Trigonal Ba6Mo3WO18 from first principles

This crystal was built from Ba3W2O9 (R-3c) by replacing 75% of the W by Mo in an ordered pattern.

Method
Structure relaxed by HSE06 in the program VASP. Relaxed separately: r2SCAN (VASP) and the machine-learned potential PET-OMAD-S.

Computing times, on virtual CPUs of a shared AMD EPYC server
Method | k-points | One run
HSE06 (VASP) | 2×2×2 | 28 min on 16 CPUs
r2SCAN (VASP) | 3×3×3 | 4.5 min on 6 CPUs
PET-OMAD-S | n/a | under 1 s on 1 CPU
One run is the wall time to compute the 28-atom cell from scratch, at fixed geometry with those k-points, plus any analysis of its bands, orbitals and charges, which differs between methods. Semilocal runs correct the energies, forces and stresses of HSE06 (VASP) for a coarse k-mesh, and a single run's time leaves them out.

Spin-orbit coupling is left out of the properties listed below, though the crystal holds W. The HSE06 k-mesh is coarse, which can put its gap about 0.05 eV off.

Structure
data_Ba6Mo3WO18
_symmetry_space_group_name_H-M 'R3'
_symmetry_Int_Tables_number 146
_cell_length_a 10.133
_cell_length_b 10.133
_cell_length_c 14.03
_cell_angle_alpha 90
_cell_angle_beta 90
_cell_angle_gamma 120
loop_
_atom_site_label
_atom_site_fract_x
_atom_site_fract_y
_atom_site_fract_z
O1 0.1453 0.1451 0.2492
O2 0.5217 0.1879 0.0842
O3 0.16 0.0005 0.0909
O4 0.5062 0.3318 0.243
O5 0.0004 0.16 0.4076
O6 0.1612 0.1609 0.5912
Ba1 0.0017 0.3259 0.2488
Ba2 0.666 0.0062 0.0839
Mo1 0 0 0.1445
Mo2 0 0 0.8572
Mo3 0 0 0.3541
W1 0 0 0.6477

Properties
Property | HSE06 | r2SCAN | PET-OMAD-S
Band gap (eV) | 4.42 | 3.18 | n/a
Formation energy (eV/atom) | −2.648 | −2.861 | n/a
Volume per atom (Å³) | 14.85 | 14.79 | 14.45
Bulk modulus (GPa) | n/a | n/a | 74
Harmonic-mean electron mass (m_e) | n/a | 3.718 | n/a

In HSE06 the gap is indirect; the valence edge is mainly O p.

Stability
At 0 K, PET-OMAD-S finds no imaginary vibration at the zone centre.